Relaxed structures: SnS2

One point defect at a time was put into SnS2: Sn vacancy; S-on-Sn antisite. The perfect cell has 27 atoms. Its lattice was held, and the atoms relaxed.

A neutral Sn vacancy in SnS2 (P-3m1), 27-atom cell, spin-polarized, relaxed in r2SCAN+D3(BJ) (VASP):
{"group": "R-3m", "cell": {"a": 10.975, "c": 17.834}, "sites": [["S", "18h", 0.1088, 0.2176, 0.0787], ["S", "18h", 0.1099, 0.555, 0.0824], ["S", "18h", 0.1104, 0.2207, 0.7487], ["Sn", "6c", 0, 0, 0.3341], ["Sn", "18f", 0, 0.3314, 0]]}

A neutral Sn vacancy in SnS2 (P-3m1), 27-atom cell, spin-polarized, relaxed in rev-vdW-DF2 (VASP):
{"group": "R-3m", "cell": {"a": 11.067, "c": 17.606}, "sites": [["S", "18h", 0.1088, 0.2176, 0.0812], ["S", "18h", 0.1091, 0.5545, 0.0846], ["S", "18h", 0.1101, 0.2202, 0.7509], ["Sn", "6c", 0, 0, 0.3347], ["Sn", "18f", 0, 0.3302, 0]]}
